Relaxed structures from a DFT study of interstitial Al in HfSiO4 (I41/amd)

They can include metastable forms and reference structures, such as a clean host or a free molecule. Learned potentials proposed many of the starting structures, and made any amorphous part.

A periodic cell (AlHf16O64Si16, charge +3), relaxed in r2SCAN:
97
Lattice="6.5812 -6.5812 5.9708 6.5812 6.5812 5.9708 -6.5812 -6.5812 5.9708" pbc="T T T"
Al 1.643 0.16 1.496
O -1.188 -1.702 2.629
O 1.266 -1.358 2.61
Si 0.021 -1.581 3.718
Hf 3.372 1.671 3.766
O 3.347 -0.441 4.137
O 3.31 -2.874 4.17
O 0.098 -2.831 4.749
O -0.02 -0.381 4.811
Hf 0.028 -4.921 5.199
Si 3.303 -1.635 5.249
O -2.091 -4.874 5.544
O 4.479 -4.955 5.638
O 2.06 1.635 5.558
O 4.508 1.671 5.636
O 2.067 -4.945 5.658
O -4.619 -5.147 6.049
O 2.078 -1.632 6.31
O 4.515 -1.639 6.321
Hf 6.379 4.781 6.628
Si -3.145 -4.857 6.726
Si 3.277 -4.933 6.743
Hf 0.007 -1.644 6.72
Hf 6.578 -1.633 6.735
Si 3.258 1.648 6.677
O -0.043 -6.149 7.118
O -0.01 -3.72 7.108
O 6.421 -3.71 7.106
O 6.585 0.422 7.12
O 6.646 2.847 7.128
O 6.448 -6.183 7.159
O -3.162 -6.184 7.778
O 3.328 -6.149 7.82
O -3.134 -3.71 7.832
O 3.296 -3.721 7.831
O 3.267 0.44 7.768
O 3.254 2.862 7.765
Hf 3.272 -8.214 8.231
Si 0.009 -4.933 8.195
Si 6.434 -4.857 8.212
Hf 3.28 -1.646 8.218
Si 6.611 1.621 8.203
Hf -3.094 -8.381 8.313
O -1.144 -8.266 8.647
O 1.247 -8.202 8.623
O 7.781 -1.677 8.619
O -1.228 -1.639 8.617
O 1.209 -1.632 8.631
O 5.341 -1.655 8.65
O 7.907 -5.144 8.889
O 5.379 1.659 9.247
O -1.194 -4.954 9.3
O 1.219 -4.943 9.28
O 7.806 1.617 9.299
O 5.378 -4.876 9.393
Hf 3.348 1.65 9.59
Si 0.073 -8.236 9.729
Hf 3.259 -4.922 9.739
Si 6.57 -1.66 9.711
Si -0.017 -1.634 9.691
Hf 9.855 1.602 9.731
O 3.249 -9.475 10.127
O 3.311 -7.019 10.12
O 9.814 -2.873 10.114
O 3.306 -0.381 10.128
O 9.848 -0.441 10.117
O 3.189 -2.831 10.188
O 0.054 -9.455 10.794
O 0.02 -7.022 10.793
O -0.026 -2.874 10.769
O 6.618 -2.893 10.783
O -0.061 -0.441 10.804
O 6.558 -0.438 10.789
Hf -0.087 -11.49 11.173
Si 3.297 -8.24 11.198
Hf 0.013 -4.98 11.177
Si 9.793 -1.656 11.18
Si 3.266 -1.582 11.219
Hf 6.517 -4.931 11.319
O 2.062 -4.962 11.61
O 4.488 -4.922 11.662
O 2.087 -8.258 12.29
O 4.527 -8.238 12.257
O 4.472 -1.701 12.311
O 11.01 -1.685 12.264
O 8.619 -1.623 12.286
O 2.02 -1.359 12.327
Si 3.257 -4.961 12.707
Hf 6.594 -1.633 12.68
O 6.601 -6.142 13.141
O 6.614 -3.719 13.144
O 3.282 -6.16 13.789
O 3.221 -3.735 13.782
Hf 3.29 -8.213 14.172
Si 6.609 -4.933 14.232
O 5.36 -4.911 15.274
O 7.806 -4.947 15.352

A periodic cell (AlHf16O64Si16, charge +1), relaxed in r2SCAN:
97
Lattice="6.5812 -6.5812 5.9708 6.5812 6.5812 5.9708 -6.5812 -6.5812 5.9708" pbc="T T T"
O 1.218 -1.718 2.626
O -1.243 -1.316 2.652
Si 0.021 -1.598 3.718
Hf 3.263 1.645 3.749
O 3.275 -0.449 4.136
O 3.336 -2.914 4.156
O -0.065 -2.871 4.729
O 0.051 -0.421 4.844
Hf -0.009 -5.055 5.162
Si 3.296 -1.67 5.208
O -4.439 -4.943 5.624
O 2.113 -4.935 5.556
O 4.524 1.613 5.624
O -2.043 -4.958 5.663
O 2.111 1.645 5.712
O 4.643 -5.118 6.046
O 2.076 -1.661 6.272
O 4.513 -1.671 6.285
Hf 6.772 4.843 6.574
Si -3.268 -4.941 6.744
Si 3.188 -4.877 6.728
Hf 0.009 -1.701 6.693
Hf 6.602 -1.608 6.697
Si 3.349 1.631 6.739
O 6.73 -6.323 6.994
O 6.738 -3.724 7.033
O 0.057 -6.167 7.102
O 0.027 -3.754 7.085
O 6.608 0.456 7.062
O 6.509 2.864 7.138
Al 5.131 -6.271 7.626
O -3.304 -6.159 7.812
O 3.27 -6.169 7.808
O -3.308 -3.724 7.826
O 3.147 -3.705 7.814
O 3.291 0.435 7.816
O 3.388 2.858 7.805
Hf -3.269 -8.219 8.213
Si -0.007 -4.952 8.181
Hf 3.326 -1.612 8.183
Si 6.571 1.621 8.185
Hf 3.171 -8.339 8.269
O 1.195 -8.259 8.646
O -1.231 -8.221 8.636
Si 6.61 -3.997 8.634
O -1.202 -1.702 8.593
O 1.248 -1.71 8.582
O 7.866 -1.505 8.617
O 5.342 -1.443 8.575
O 5.271 -5.036 8.96
O 7.804 1.626 9.235
O -1.222 -4.958 9.261
O 1.207 -4.968 9.279
O 5.373 1.587 9.283
O 7.765 -4.889 9.421
Si 6.577 -1.913 9.634
Si 0.029 -1.691 9.639
Hf 9.845 1.63 9.6
Si -0.033 -8.265 9.718
Hf 3.231 -4.899 9.741
Hf 3.315 1.608 9.737
O 3.315 -9.445 10.115
O 3.254 -7.002 10.111
O 3.429 -2.862 10.099
O 3.288 -0.433 10.121
O 9.921 -0.393 10.126
O 9.936 -2.841 10.182
O 0.026 -2.908 10.735
O 6.6 -0.553 10.746
O 0.08 -0.479 10.7
O -0.016 -9.476 10.779
O 0.004 -7.03 10.77
O 6.596 -2.886 11.039
Si 3.303 -8.216 11.195
Hf -0.009 -4.975 11.167
Si 3.39 -1.648 11.176
Si 9.923 -1.591 11.224
Hf 0.109 -11.567 11.27
Hf 6.667 -4.975 11.39
O 4.536 -4.953 11.549
O 2.089 -4.888 11.601
O 2.166 -1.735 12.237
O 2.087 -8.221 12.259
O 4.521 -8.223 12.259
O 8.721 -1.661 12.326
O 4.54 -1.601 12.306
O 11.148 -1.432 12.336
Si 3.333 -4.93 12.652
Hf 6.592 -1.657 12.689
O 6.58 -6.19 13.183
O 6.562 -3.764 13.23
O 3.341 -6.143 13.731
O 3.346 -3.726 13.745
Hf 3.289 -8.22 14.174
Si 6.57 -4.984 14.29
O 7.833 -4.954 15.302
O 5.361 -4.99 15.386

A periodic cell (AlHf16O64Si16, charge -1), relaxed in r2SCAN:
97
Lattice="6.5812 -6.5812 5.9708 6.5812 6.5812 5.9708 -6.5812 -6.5812 5.9708" pbc="T T T"
Al 1.352 -0.03 1.395
O -1.255 -1.68 2.608
O 1.286 -1.43 2.667
Si -0.017 -1.552 3.661
Hf 3.332 1.732 3.886
O 3.292 -2.85 4.149
O 3.33 -0.419 4.122
O 0.029 -2.784 4.743
O 0.002 -0.355 4.776
Hf -0.015 -4.88 5.189
Si 3.31 -1.608 5.217
O -2.098 -4.925 5.645
O 4.417 -4.917 5.582
O 4.571 1.471 5.606
O 2.029 -4.913 5.657
O 2.186 1.757 5.732
O -4.58 -5.135 5.773
O 4.521 -1.654 6.3
O 2.093 -1.581 6.281
Hf 5.89 4.711 6.353
Hf 0.002 -1.613 6.643
Si -3.273 -4.905 6.743
Si 3.261 -4.938 6.733
O 4.205 3.551 6.684
O 6.221 -6.507 6.779
Hf 6.582 -1.716 6.753
Si 3.434 1.942 6.802
O 6.659 2.804 7.041
O -0.018 -6.137 7.095
O 6.523 -3.78 7.125
O -0.001 -3.708 7.089
O 6.598 0.373 7.171
O -3.382 -6.198 7.78
O 3.314 -6.16 7.802
O -3.27 -3.714 7.81
O 3.312 -3.705 7.8
O 3.449 0.539 7.808
Si 0.017 -4.928 8.181
Hf 3.313 -1.571 8.174
Si 6.564 1.648 8.178
Hf 3.209 -8.354 8.263
Hf -3.176 -8.326 8.273
Si 6.845 -4.85 8.362
O -1.21 -1.684 8.49
O 1.247 -1.697 8.544
O -1.191 -8.242 8.649
O 1.197 -8.175 8.641
O 5.351 -1.67 8.646
O 7.769 -1.704 8.646
O -1.215 -4.988 9.235
O 1.239 -4.959 9.251
O 5.477 -4.891 9.328
O 5.337 1.747 9.258
O 7.765 1.688 9.283
O 7.871 -4.421 9.6
Si -0.003 -1.726 9.556
Si 0.015 -8.274 9.736
Hf 3.381 -4.936 9.678
Si 6.562 -1.622 9.73
Hf 3.21 1.607 9.715
Hf 9.814 1.616 9.695
O 3.291 -7.018 10.115
O 9.997 -2.786 10.103
O 3.3 -0.447 10.097
O 9.749 -0.402 10.053
O 3.245 -9.473 10.219
O 3.235 -2.866 10.176
O -0.083 -2.961 10.623
O -0.092 -0.515 10.58
O 6.567 -0.359 10.749
O 0.008 -9.51 10.778
O 0.024 -7.075 10.816
O 6.488 -2.753 10.899
Hf -0.148 -11.623 11.18
Si 3.278 -8.204 11.22
Hf 0.031 -5.029 11.165
Si 3.263 -1.626 11.219
Hf 6.656 -4.841 11.265
Si 10.058 -1.563 11.253
O 2.105 -4.989 11.566
O 4.542 -4.911 11.627
O 4.518 -8.182 12.246
O 2.07 -8.23 12.31
O 4.475 -1.632 12.317
O 8.715 -1.587 12.285
O 2.018 -1.44 12.29
Si 3.296 -4.948 12.661
Hf 6.637 -1.604 12.687
O 6.622 -6.138 13.106
O 6.599 -3.696 13.176
O 3.278 -6.149 13.748
O 3.24 -3.719 13.737
O 9.311 -3.817 14.081
Hf 3.275 -8.212 14.215
Si 6.577 -4.953 14.216
O 5.294 -4.922 15.222
O 7.688 -5.1 15.396

A periodic cell (AlHf16O64Si16, charge -3), relaxed in r2SCAN:
97
Lattice="6.5812 -6.5812 5.9708 6.5812 6.5812 5.9708 -6.5812 -6.5812 5.9708" pbc="T T T"
Al 1.326 -0.085 1.413
O -1.227 -1.681 2.661
O 1.325 -1.448 2.714
Si 0.006 -1.566 3.685
Hf 3.316 1.738 3.874
O 3.34 -0.429 4.119
O 3.296 -2.855 4.153
O 0.055 -2.794 4.774
O 0.016 -0.362 4.797
Hf -0.024 -4.886 5.192
Si 3.319 -1.611 5.217
O 4.41 -4.881 5.583
O 4.547 1.428 5.583
O -2.077 -4.974 5.672
O 2.026 -4.905 5.653
O 2.166 1.726 5.728
O -4.573 -5.119 5.758
O 4.53 -1.656 6.295
O 2.1 -1.576 6.28
Hf 5.787 4.78 6.386
Si -3.278 -4.918 6.737
Si 3.255 -4.905 6.735
Hf 6.595 -1.706 6.736
Hf 0 -1.614 6.67
O 4.185 3.455 6.704
O 6.224 -6.397 6.759
Si 3.412 1.921 6.805
O 6.648 2.795 7.034
O -0.004 -6.133 7.088
O 6.549 -3.77 7.135
O -0.006 -3.71 7.097
O 6.591 0.367 7.182
O -3.394 -6.195 7.789
O 3.257 -6.081 7.838
O -3.28 -3.715 7.787
O 3.302 -3.662 7.79
O 3.442 0.517 7.803
Hf 3.307 -8.33 8.088
Si 0.01 -4.933 8.184
Hf 3.297 -1.563 8.188
Si 6.557 1.655 8.174
Hf -3.157 -8.318 8.272
Si 6.824 -4.881 8.352
O -1.215 -1.672 8.513
O 1.227 -1.697 8.537
O 1.207 -8.141 8.597
O 5.344 -1.669 8.641
O 7.761 -1.692 8.639
O -1.184 -8.248 8.666
O -1.235 -4.997 9.214
O 1.224 -4.96 9.257
O 5.457 -4.905 9.323
O 5.34 1.74 9.267
O 7.762 1.693 9.279
O 7.84 -4.435 9.598
Si -0.014 -1.726 9.599
Si 0.059 -8.251 9.718
Hf 3.35 -4.961 9.681
Si 6.554 -1.625 9.723
Hf 3.196 1.638 9.716
Hf 9.811 1.605 9.698
O 3.302 -7.01 10.139
O 9.915 -2.808 10.067
O 3.295 -0.444 10.101
O 9.77 -0.398 10.051
O 3.234 -2.865 10.184
O 3.29 -9.534 10.296
O -0.024 -2.992 10.601
O 0.006 -0.477 10.572
O 6.57 -0.359 10.736
O 0.036 -9.487 10.772
O 0.044 -7.057 10.809
O 6.462 -2.761 10.88
Hf -0.136 -11.619 11.175
Si 3.294 -8.219 11.208
Hf 0.009 -4.989 11.174
Si 3.267 -1.621 11.226
Hf 6.642 -4.846 11.261
Si 10.142 -1.578 11.258
O 2.097 -4.987 11.574
O 4.538 -4.914 11.635
O 8.672 -1.644 12.192
O 2.081 -8.221 12.31
O 4.527 -8.176 12.26
O 4.488 -1.629 12.315
O 2.044 -1.437 12.314
Si 3.289 -4.947 12.662
Hf 6.683 -1.604 12.682
O 6.615 -6.136 13.115
O 6.586 -3.7 13.165
O 3.267 -6.146 13.749
O 3.245 -3.72 13.738
O 9.273 -3.846 14.091
Hf 3.275 -8.221 14.222
Si 6.571 -4.944 14.215
O 5.285 -4.916 15.217
O 7.674 -5.08 15.393

A periodic cell (AlHf16O64Si16, charge -2, atomic moments summing to 0.7 μB), relaxed in r2SCAN:
97
Lattice="6.5812 -6.5812 5.9708 6.5812 6.5812 5.9708 -6.5812 -6.5812 5.9708" pbc="T T T"
Al 1.339 -0.063 1.403
O -1.23 -1.689 2.641
O 1.311 -1.434 2.696
Si 0.002 -1.561 3.678
Hf 3.327 1.728 3.88
O 3.296 -2.851 4.149
O 3.338 -0.426 4.12
O 0.053 -2.79 4.764
O 0.013 -0.359 4.789
Hf -0.022 -4.883 5.19
Si 3.318 -1.61 5.218
O 4.41 -4.897 5.583
O 4.554 1.441 5.594
O -2.088 -4.948 5.661
O 2.026 -4.905 5.653
O 2.176 1.736 5.731
O -4.577 -5.125 5.767
O 4.528 -1.655 6.298
O 2.1 -1.578 6.282
Hf 5.816 4.749 6.383
Si -3.276 -4.91 6.741
Si 3.255 -4.915 6.735
Hf 6.592 -1.709 6.74
Hf 0.002 -1.614 6.658
O 4.187 3.482 6.704
O 6.226 -6.45 6.768
Si 3.419 1.925 6.808
O 6.65 2.799 7.035
O -0.011 -6.136 7.093
O 6.539 -3.771 7.131
O -0.004 -3.71 7.093
O 6.597 0.37 7.176
O -3.39 -6.194 7.787
O 3.278 -6.112 7.822
O -3.277 -3.713 7.8
O 3.308 -3.677 7.796
O 3.444 0.524 7.808
Hf 3.269 -8.349 8.161
Si 0.012 -4.93 8.184
Hf 3.308 -1.566 8.184
Si 6.559 1.653 8.174
Hf -3.167 -8.319 8.268
Si 6.839 -4.859 8.36
O -1.212 -1.681 8.502
O 1.239 -1.699 8.543
O 1.207 -8.161 8.613
O 5.351 -1.67 8.642
O 7.769 -1.697 8.641
O -1.183 -8.243 8.657
O -1.227 -4.995 9.224
O 1.229 -4.954 9.256
O 5.47 -4.895 9.328
O 5.34 1.742 9.264
O 7.764 1.692 9.278
O 7.857 -4.422 9.603
Si -0.006 -1.73 9.578
Si 0.045 -8.262 9.725
Hf 3.363 -4.95 9.678
Si 6.561 -1.621 9.725
Hf 3.202 1.623 9.717
Hf 9.811 1.613 9.695
O 9.758 -0.4 10.047
O 3.301 -7.012 10.122
O 9.957 -2.793 10.088
O 3.3 -0.446 10.099
O 3.281 -9.501 10.246
O 3.238 -2.866 10.181
O -0.072 -2.975 10.616
O -0.065 -0.499 10.573
O 6.572 -0.358 10.742
O 0.025 -9.498 10.773
O 0.038 -7.064 10.81
O 6.48 -2.755 10.89
Hf -0.143 -11.626 11.18
Si 3.292 -8.212 11.206
Hf 0.017 -5.006 11.171
Si 3.268 -1.623 11.222
Si 10.075 -1.567 11.25
Hf 6.646 -4.845 11.267
O 2.099 -4.986 11.569
O 4.539 -4.912 11.629
O 8.688 -1.609 12.235
O 2.08 -8.227 12.304
O 4.525 -8.179 12.25
O 4.485 -1.631 12.316
O 2.039 -1.435 12.302
Si 3.292 -4.946 12.658
Hf 6.65 -1.604 12.687
O 6.617 -6.139 13.113
O 6.59 -3.699 13.171
O 3.273 -6.146 13.746
O 3.243 -3.719 13.736
O 9.275 -3.84 14.089
Hf 3.28 -8.215 14.208
Si 6.571 -4.95 14.217
O 5.286 -4.917 15.221
O 7.676 -5.097 15.399

A periodic cell (AlHf16O64Si16, atomic moments summing to 0.7 μB), relaxed in r2SCAN:
97
Lattice="6.5812 -6.5812 5.9708 6.5812 6.5812 5.9708 -6.5812 -6.5812 5.9708" pbc="T T T"
O 1.222 -1.705 2.623
O -1.251 -1.346 2.639
Si 0.014 -1.582 3.714
Hf 3.262 1.651 3.752
O 3.289 -0.449 4.13
O 3.33 -2.907 4.158
O -0.074 -2.862 4.72
O 0.052 -0.412 4.838
Hf -0.019 -5.036 5.159
Si 3.294 -1.662 5.207
O 2.082 -4.917 5.543
O -4.449 -4.934 5.64
O -2.055 -4.952 5.652
O 4.582 1.61 5.652
O 2.193 1.653 5.671
O 4.587 -5.143 5.994
O 4.508 -1.667 6.287
O 2.075 -1.64 6.267
Hf 6.795 4.833 6.567
Si -3.265 -4.939 6.748
Si 3.15 -4.882 6.722
Hf 0.004 -1.663 6.686
Hf 6.598 -1.645 6.733
Si 3.386 1.634 6.738
O 6.712 -6.338 6.969
O 0.057 -6.149 7.105
O 0.02 -3.734 7.085
O 6.665 -3.737 7.11
O 6.626 0.442 7.076
O 6.535 2.859 7.136
Al 5.067 -6.352 7.491
O -3.282 -6.173 7.794
O 3.198 -6.194 7.765
O -3.286 -3.723 7.823
O 3.121 -3.698 7.79
O 3.292 0.44 7.819
O 3.395 2.863 7.805
Hf -3.26 -8.224 8.218
Si 0 -4.931 8.183
Hf 3.326 -1.616 8.175
Si 6.575 1.617 8.184
Hf 3.169 -8.336 8.288
O -1.213 -1.72 8.605
O 1.252 -1.706 8.577
O 7.857 -1.544 8.622
O 5.341 -1.436 8.579
O 1.192 -8.259 8.672
O -1.237 -8.216 8.663
O 5.156 -5.126 8.774
Si 6.496 -4.069 8.758
O 7.804 1.632 9.236
O -1.211 -4.954 9.265
O 1.217 -4.967 9.278
O 5.367 1.602 9.272
O 7.82 -4.892 9.359
Si 0.032 -1.69 9.631
Hf 9.852 1.631 9.617
Si -0.039 -8.269 9.74
Hf 3.259 -4.913 9.726
Si 6.578 -1.916 9.661
Hf 3.306 1.607 9.733
O 3.3 -9.452 10.128
O 3.245 -7.016 10.113
O 3.424 -2.86 10.083
O 3.295 -0.43 10.13
O 9.893 -0.394 10.124
O 9.955 -2.836 10.192
O 0.049 -2.906 10.733
O 0.093 -0.477 10.685
O 6.567 -0.513 10.737
O -0.014 -9.479 10.807
O 0.009 -7.037 10.788
O 6.815 -2.807 11.087
Si 3.294 -8.221 11.207
Hf 0.013 -4.986 11.165
Si 3.411 -1.656 11.171
Si 9.921 -1.586 11.225
Hf 0.097 -11.558 11.29
Hf 6.721 -4.901 11.375
O 4.523 -4.94 11.524
O 2.091 -4.897 11.608
O 2.189 -1.737 12.237
O 2.081 -8.232 12.272
O 4.511 -8.223 12.266
O 4.566 -1.635 12.295
O 11.167 -1.397 12.313
O 8.75 -1.641 12.356
Si 3.347 -4.933 12.646
Hf 6.617 -1.638 12.711
O 6.521 -6.217 13.236
O 6.544 -3.735 13.268
O 3.34 -6.143 13.737
O 3.347 -3.732 13.75
Hf 3.29 -8.226 14.185
Si 6.558 -4.984 14.293
O 7.83 -4.945 15.306
O 5.358 -4.972 15.406

A periodic cell (AlHf16O64Si16, charge +2, atomic moments summing to 0.6 μB), relaxed in r2SCAN:
97
Lattice="6.5812 -6.5812 5.9708 6.5812 6.5812 5.9708 -6.5812 -6.5812 5.9708" pbc="T T T"
O 1.217 -1.711 2.627
O -1.247 -1.316 2.648
Si 0.017 -1.581 3.713
Hf 3.301 1.642 3.753
O 3.287 -0.45 4.142
O 3.345 -2.909 4.157
O -0.068 -2.846 4.736
O 0.05 -0.405 4.839
Hf -0.013 -4.964 5.183
Si 3.302 -1.67 5.215
O -4.445 -4.952 5.626
O 2.108 -4.921 5.554
O 4.528 1.608 5.629
O -2.046 -4.951 5.664
O 2.111 1.641 5.709
O 4.637 -5.116 6.042
O 2.076 -1.661 6.276
O 4.512 -1.674 6.305
Hf 6.782 4.846 6.584
Si -3.27 -4.946 6.745
Si 3.179 -4.875 6.727
Hf 0.01 -1.681 6.699
Hf 6.604 -1.609 6.681
Si 3.349 1.62 6.74
O 6.721 -6.299 7.005
O 6.742 -3.704 7.035
O 0.055 -6.163 7.111
O 0.026 -3.744 7.09
O 6.599 0.437 7.099
O 6.514 2.863 7.132
Al 5.098 -6.301 7.587
O -3.294 -6.163 7.816
O 3.254 -6.173 7.802
O -3.304 -3.728 7.828
O 3.139 -3.711 7.82
O 3.315 0.42 7.818
O 3.383 2.848 7.807
Hf -3.267 -8.222 8.216
Si -0.006 -4.948 8.187
Hf 3.303 -1.63 8.192
Si 6.57 1.633 8.193
Hf 3.163 -8.354 8.275
O 1.189 -8.259 8.637
O -1.225 -8.221 8.624
Si 6.626 -4.139 8.573
O -1.198 -1.692 8.595
O 1.245 -1.696 8.583
O 5.376 -1.604 8.604
O 7.845 -1.631 8.641
O 5.266 -5.051 8.942
O 7.803 1.646 9.242
O 1.202 -4.965 9.288
O -1.217 -4.95 9.27
O 5.375 1.603 9.294
O 7.783 -4.895 9.415
Si 0.031 -1.686 9.647
Hf 9.843 1.634 9.6
Si -0.034 -8.259 9.714
Hf 3.21 -4.907 9.747
Si 6.596 -1.732 9.701
Hf 3.316 1.608 9.739
O 3.31 -9.447 10.12
O 3.249 -7.008 10.112
O 3.394 -2.873 10.105
O 3.315 -0.443 10.112
O 9.901 -0.4 10.12
O 9.961 -2.846 10.182
O 0.032 -2.901 10.742
O 0.08 -0.473 10.707
O -0.017 -9.468 10.781
O 0.001 -7.028 10.774
O 6.616 -0.476 10.772
O 6.565 -2.888 10.895
Hf 0.109 -11.568 11.249
Si 3.3 -8.217 11.202
Hf -0.006 -4.97 11.178
Si 3.39 -1.656 11.176
Si 9.922 -1.596 11.222
Hf 6.665 -4.98 11.382
O 4.535 -4.958 11.547
O 2.085 -4.902 11.609
O 2.173 -1.719 12.247
O 2.088 -8.221 12.276
O 4.521 -8.221 12.266
O 8.705 -1.683 12.309
O 4.558 -1.617 12.288
O 11.142 -1.419 12.338
Si 3.334 -4.938 12.656
Hf 6.59 -1.649 12.694
O 6.577 -6.174 13.175
O 6.568 -3.748 13.185
O 3.327 -6.153 13.738
O 3.35 -3.729 13.745
Hf 3.316 -8.235 14.179
Si 6.571 -4.961 14.272
O 7.832 -4.939 15.287
O 5.365 -4.973 15.372

A periodic cell (AlHf16O64Si16, charge +1), relaxed in r2SCAN:
97
Lattice="6.5812 -6.5812 5.9708 6.5812 6.5812 5.9708 -6.5812 -6.5812 5.9708" pbc="T T T"
O -1.201 -1.653 2.621
O 1.219 -1.647 2.674
Si -0.008 -1.629 3.718
Hf 3.299 1.696 3.703
O 3.286 -2.832 4.214
O 3.298 -0.398 4.163
O -0.015 -2.84 4.806
O 0.021 -0.431 4.792
Hf 0.137 -4.808 5.193
Si 3.294 -1.605 5.265
O 2.104 -4.952 5.621
O -4.483 -4.896 5.578
O 4.538 -4.933 5.623
O 2.065 1.693 5.58
O 4.515 1.692 5.582
O -2.046 -5.166 5.683
O 2.063 -1.619 6.313
O 4.515 -1.61 6.324
Si 3.287 1.678 6.635
Si -3.349 -4.914 6.723
Si 3.331 -4.92 6.696
Hf 0.009 -1.626 6.727
Hf 6.585 -1.647 6.686
Hf 6.614 4.928 6.698
O 0.003 -6.198 7.059
O 6.611 -6.16 7.104
O 0.009 -3.746 7.087
O 6.618 -3.718 7.1
O 6.52 0.407 7.14
O 6.625 2.848 7.115
O -3.259 -3.677 7.74
O 3.271 0.47 7.704
O 3.268 2.9 7.722
O 3.316 -6.156 7.754
O -3.321 -6.149 7.777
O 3.294 -3.713 7.759
Hf 3.339 -8.206 8.18
Si -0.002 -4.98 8.16
Si 6.6 -4.936 8.173
Hf 3.284 -1.619 8.228
Si 6.57 1.636 8.198
Hf -3.322 -8.199 8.34
O 1.236 -8.28 8.614
O -1.198 -8.228 8.591
O 5.379 -1.733 8.611
O -1.2 -1.647 8.613
O 1.219 -1.633 8.599
O 7.828 -1.6 8.618
O -1.217 -4.964 9.232
O 1.222 -4.99 9.22
O 5.377 -4.931 9.24
O 7.813 -4.928 9.249
O 7.782 1.628 9.3
O 5.358 1.693 9.297
Hf 3.204 1.722 9.533
Hf 3.294 -5.005 9.645
Si 6.607 -1.72 9.649
Si -0.001 -8.252 9.692
Si 0.025 -1.658 9.694
Hf 9.906 1.655 9.668
O 3.307 -7.059 10.029
O 3.249 -2.862 9.991
O 3.384 -0.296 9.957
O 3.35 -9.458 10.113
O 9.882 -2.838 10.072
O 9.892 -0.412 10.078
O 6.347 -0.431 10.711
O -0.006 -9.466 10.761
O -0.028 -7.038 10.759
O 0.06 -2.887 10.76
O 6.645 -2.856 10.794
O 0.026 -0.447 10.776
Hf 6.561 -4.978 11.146
Si 9.904 -1.632 11.15
Al 4.599 -0.294 11.131
Hf 0.007 -11.537 11.179
Si 3.304 -8.216 11.17
Hf 0.027 -4.976 11.16
O 2.024 -5.189 11.549
O 4.554 -5.124 11.547
Si 3.179 -2.678 11.602
O 2.079 -8.212 12.235
O 4.522 -8.198 12.248
O 4.527 -1.675 12.195
O 8.668 -1.599 12.224
O 11.106 -1.648 12.242
O 2.098 -1.672 12.331
Si 3.284 -4.73 12.588
Hf 6.694 -1.749 12.757
O 6.609 -6.17 13.077
O 6.523 -3.752 13.088
O 3.292 -6.045 13.713
O 3.351 -3.706 13.965
Hf 3.318 -8.105 14.119
Si 6.547 -4.975 14.157
O 7.777 -4.918 15.209
O 5.382 -4.993 15.272

A periodic cell (AlHf16O64Si16, charge -3), relaxed in r2SCAN:
97
Lattice="6.5812 -6.5812 5.9708 6.5812 6.5812 5.9708 -6.5812 -6.5812 5.9708" pbc="T T T"
O -1.193 -1.602 2.664
O 1.241 -1.642 2.678
Si 0.017 -1.648 3.745
Hf 3.164 1.605 3.751
O 3.289 -2.889 4.176
O 3.333 -0.452 4.177
O -0.005 -2.866 4.806
O 0.017 -0.44 4.839
Hf 0.017 -4.982 5.219
Si 3.314 -1.678 5.244
O -2.087 -5.273 5.426
O -4.405 -4.86 5.645
O 2.126 -4.933 5.618
O 4.545 1.632 5.634
O 4.56 -4.952 5.682
O 2.099 1.641 5.663
O 4.501 -1.698 6.344
O 2.082 -1.647 6.308
Si 3.306 -4.954 6.725
Hf 0.019 -1.594 6.737
Hf 6.626 -1.615 6.714
Si 3.344 1.622 6.718
Hf 6.622 5.015 6.737
Si -3.12 -4.901 6.765
O 0.065 -6.224 6.882
O 0.037 -3.712 7.067
O 6.633 2.915 7.138
O 6.627 -6.123 7.165
O 6.574 -3.706 7.153
O 6.638 0.468 7.212
O -3.305 -6.212 7.808
O 3.21 -6.173 7.802
Si -1.486 -3.772 7.801
O 3.285 -3.744 7.81
O 3.324 0.4 7.784
O 3.389 2.837 7.78
Hf 3.278 -8.278 8.214
Hf -3.23 -8.247 8.216
Si 6.566 -4.923 8.236
Hf 3.298 -1.683 8.212
Si 6.644 1.701 8.234
Al 0.145 -5.83 8.545
O 1.308 -8.552 8.579
O -1.248 -8.438 8.603
O 1.222 -1.676 8.631
O 5.365 -1.675 8.626
O 7.827 -1.665 8.606
O -1.289 -4.83 9.192
O 5.318 -4.932 9.276
O 5.405 1.706 9.253
O 7.854 1.703 9.305
O 7.695 -5.051 9.404
O 1.243 -4.841 9.476
Si 0.051 -7.942 9.597
Hf 3.248 -4.945 9.746
Si 6.616 -1.679 9.66
Si 0.042 -1.49 9.744
Hf 3.341 1.608 9.725
Hf 9.925 1.621 9.724
O 3.409 -9.46 10.141
O 3.221 -7.027 10.1
O 3.321 -2.897 10.136
O 3.208 -0.497 10.061
O 9.965 -2.888 10.168
O 9.86 -0.434 10.156
O 6.641 -0.455 10.686
O 0.068 -9.294 10.763
O 6.601 -2.892 10.754
O -0.061 -2.752 10.786
O 0.182 -0.326 10.87
O -0.085 -6.964 11.024
Hf 0.109 -11.356 11.208
Si 3.31 -8.226 11.192
Hf 6.563 -4.959 11.224
Si 3.297 -1.661 11.188
Si 9.916 -1.65 11.21
Hf 0.055 -4.852 11.274
O 4.509 -4.99 11.626
O 2.095 -4.942 11.71
O 4.554 -8.096 12.225
O 4.536 -1.651 12.226
O 2.13 -8.245 12.291
O 2.103 -1.698 12.286
O 8.686 -1.711 12.255
O 11.123 -1.591 12.295
Hf 6.607 -1.688 12.649
Si 3.329 -4.972 12.747
O 6.68 -6.111 13.1
O 6.557 -3.754 13.053
O 3.339 -6.167 13.824
O 3.333 -3.737 13.787
O 2.728 -10.405 13.949
Hf 3.406 -8.329 14.206
Si 6.615 -4.903 14.197
O 5.434 -7.69 14.708
O 5.422 -4.872 15.298
O 7.846 -4.9 15.253
